Orthorhombic ZrAuCuSn from first principles

ZrAuCuSn was derived from ZrAuZnSn (Pmmm) by replacing Zn by Cu.

How was it computed?
Structure relaxed by r2SCAN in our DFT code. Relaxed separately: PBEsol (our DFT code).

Computing times, on virtual CPUs of a shared AMD EPYC server
Method | k-points | One run
r2SCAN (our DFT code) | 10×9×9 | 55 s on 1 CPU
PBEsol (our DFT code) | 10×9×9 | 36 s on 1 CPU
SCAN (GPAW) | 10×9×9 | not given
HSEsol+SOC (our DFT code) | 8×7×7 | 3.7 min on 12 CPUs
One run is the wall time to compute the 4-atom cell from scratch, at fixed geometry with those k-points, plus any analysis of its bands, orbitals and charges, which differs between methods.

The plasma energy is the unscreened one, from the bands' slopes on the Fermi surface, which was sampled on a fine grid of its own, and not on the k-mesh. It is not the plasmon's energy, which is shifted by transitions between bands. Among metals that have been measured, Drude fits to optical data mostly come within 10% of such values for simple and noble metals. They are up to about 40% lower for transition metals and their compounds, and lower still for strongly correlated ones. The mean over directions is a root mean square. Spin-orbit coupling can matter with Au: in tests on metals with 5d elements, it lowered the plasma energy by 5% typically and 17% at most. The resistivity is only the part that phonons cause in a perfect, ordered crystal, by the Boltzmann equation with harmonic phonons and no thermal expansion. In tests, half of 74 compounds measured 1.1 to 2 times r2SCAN's value, or 1.2 to 2.1 times PBEsol's, in part from their defects. A quarter measured more, carbides often several times as much, and a few about a third less than was computed. Spin-orbit coupling is left out, and can matter with Au: in tests with Ta, W, Re, Ir and Pt, leaving it out put the resistivity 4 to 36% low. The mean over directions is the inverse of the mean conductivity, and is near a polycrystal's value.

What does the calculation predict?
Property | Method and value
Formation energy (eV/atom) | r2SCAN gives −0.321, PBEsol gives −0.362
Volume per atom (Å³) | r2SCAN gives 18.36, PBEsol gives 17.91
Resistivity from phonons at 300 K (mean over directions), in μΩ cm | r2SCAN gives 28.2, PBEsol gives 26.0
Drude plasma energy (mean over directions), in eV | r2SCAN gives 4.68, PBEsol gives 4.62

It has no band gap in r2SCAN. It has none in HSEsol+SOC either.

What is known of its stability?
At 0 K, r2SCAN finds no imaginary vibration in a supercell of 108 atoms, though the machine-learned potential PET-OMat-S finds a vibration that is very soft or unstable.

Where are the atoms?
data_ZrAuCuSn
_symmetry_space_group_name_H-M 'Pmmm'
_symmetry_Int_Tables_number 47
_cell_length_a 4.131
_cell_length_b 4.195
_cell_length_c 4.238
_cell_angle_alpha 90
_cell_angle_beta 90
_cell_angle_gamma 90
loop_
_atom_site_label
_atom_site_fract_x
_atom_site_fract_y
_atom_site_fract_z
Cu1 0 0.5 0.5
Zr1 0 0 0
Sn1 0.5 0.5 0
Au1 0.5 0 0.5